Relaxed structures: FeNiB

A uniaxial stress strained FeNiB along [001]. Positive strain is tensile. Indices refer to the conventional cell of the ordered crystal (Amm2). On the tetragonal axes of the simpler crystal in which Fe and Ni aren't told apart, [001] is of the type <110>. The atoms and the rest of the lattice relaxed, so that the only stress is the imposed one.

FeNiB (Amm2), +0.5% uniaxial strain along [001], spin-polarized, relaxed in PBE (VASP):
{"group": "Amm2", "cell": {"a": 4.215, "b": 7.09, "c": 7.162}, "sites": [["B", "8f", 0.2528, 0.2485, 0.7504], ["Fe", "2a", 0, 0, 0.3313], ["Fe", "2b", 0.5, 0, 0.1669], ["Fe", "4e", 0.5, 0.1638, 0.5008], ["Ni", "2a", 0, 0, 0.6635], ["Ni", "2b", 0.5, 0, 0.8343], ["Ni", "4d", 0, 0.1704, 0.0003]]}

FeNiB (Amm2), +1% uniaxial strain along [001], spin-polarized, relaxed in PBE (VASP):
{"group": "Amm2", "cell": {"a": 4.208, "b": 7.082, "c": 7.198}, "sites": [["B", "8f", 0.2523, 0.2486, 0.7505], ["Fe", "2a", 0, 0, 0.3316], ["Fe", "2b", 0.5, 0, 0.1667], ["Fe", "4e", 0.5, 0.1639, 0.5009], ["Ni", "2a", 0, 0, 0.6631], ["Ni", "2b", 0.5, 0, 0.8345], ["Ni", "4d", 0, 0.1703, 0.0003]]}

FeNiB (Amm2), +1.5% uniaxial strain along [001], spin-polarized, relaxed in PBE (VASP):
{"group": "Amm2", "cell": {"a": 4.201, "b": 7.074, "c": 7.233}, "sites": [["B", "8f", 0.2518, 0.2486, 0.7505], ["Fe", "2a", 0, 0, 0.332], ["Fe", "2b", 0.5, 0, 0.1665], ["Fe", "4e", 0.5, 0.1641, 0.5009], ["Ni", "2a", 0, 0, 0.6626], ["Ni", "2b", 0.5, 0, 0.8347], ["Ni", "4d", 0, 0.1702, 0.0003]]}

FeNiB (Amm2), +1.5% uniaxial strain along [001], other dimensions held, spin-polarized, relaxed in PBE (VASP):
{"group": "Amm2", "cell": {"a": 4.222, "b": 7.098, "c": 7.233}, "sites": [["B", "8f", 0.2517, 0.2484, 0.7504], ["Fe", "2a", 0, 0, 0.3316], ["Fe", "2b", 0.5, 0, 0.167], ["Fe", "4e", 0.5, 0.1644, 0.5009], ["Ni", "2a", 0, 0, 0.663], ["Ni", "2b", 0.5, 0, 0.8342], ["Ni", "4d", 0, 0.1705, 0.0003]]}
